Relaxed structures: In4NPAs2

In In4NPAs2, every As atom was replaced by Sb or Bi. Each began in the structure of In4NPAs2, and the atoms and the lattice relaxed within its symmetry.

In4NPAs2 (P3m1), relaxed in PBEsol (GPAW):
{"group": "P3m1", "cell": {"a": 4.065, "c": 13.416}, "sites": [["As", "1a", 0, 0, 0.6812], ["As", "1b", "1/3", "2/3", 0.9528], ["In", "1a", 0, 0, 0.0318], ["In", "1a", 0, 0, 0.4851], ["In", "1b", "1/3", "2/3", 0.2287], ["In", "1b", "1/3", "2/3", 0.7584], ["N", "1a", 0, 0, 0.1924], ["P", "1b", "1/3", "2/3", 0.4196]]}

In4NPSb2 (P3m1), unstable to distortion according to a learned potential, relaxed in r2SCAN (VASP):
{"group": "P3m1", "cell": {"a": 4.233, "c": 14.127}, "sites": [["In", "1a", 0, 0, 0.0474], ["In", "1a", 0, 0, 0.4699], ["In", "1b", "1/3", "2/3", 0.2314], ["In", "1b", "1/3", "2/3", 0.7589], ["N", "1a", 0, 0, 0.1995], ["P", "1b", "1/3", "2/3", 0.4144], ["Sb", "1a", 0, 0, 0.672], ["Sb", "1b", "1/3", "2/3", 0.9566]]}

In4NPBi2 (P3m1), unstable to distortion according to a learned potential, relaxed in r2SCAN (VASP) (doubtful: this method may have relaxed the cell to another structure than the given one):
{"group": "P3m1", "cell": {"a": 3.868, "c": 17.485}, "sites": [["Bi", "1a", 0, 0, 0.6203], ["Bi", "1b", "1/3", "2/3", 0.9807], ["In", "1a", 0, 0, 0.0902], ["In", "1a", 0, 0, 0.4531], ["In", "1b", "1/3", "2/3", 0.2468], ["In", "1b", "1/3", "2/3", 0.7541], ["N", "1a", 0, 0, 0.2122], ["P", "1b", "1/3", "2/3", 0.3925]]}

In4NPSb2 (P3m1), held on the lattice of In4NPAs2, relaxed in PBEsol (GPAW):
{"group": "P3m1", "cell": {"a": 4.064, "c": 13.424}, "sites": [["In", "1a", 0, 0, 0.0499], ["In", "1a", 0, 0, 0.4668], ["In", "1b", "1/3", "2/3", 0.2293], ["In", "1b", "1/3", "2/3", 0.7589], ["N", "1a", 0, 0, 0.2063], ["P", "1b", "1/3", "2/3", 0.4142], ["Sb", "1a", 0, 0, 0.6684], ["Sb", "1b", "1/3", "2/3", 0.9561]]}

In4NPSb2 (P3m1), held on the lattice of In4NPAs2, relaxed in r2SCAN (VASP):
{"group": "P3m1", "cell": {"a": 4.091, "c": 13.448}, "sites": [["In", "1a", 0, 0, 0.0489], ["In", "1a", 0, 0, 0.4667], ["In", "1b", "1/3", "2/3", 0.2301], ["In", "1b", "1/3", "2/3", 0.7585], ["N", "1a", 0, 0, 0.2058], ["P", "1b", "1/3", "2/3", 0.4147], ["Sb", "1a", 0, 0, 0.6691], ["Sb", "1b", "1/3", "2/3", 0.9563]]}
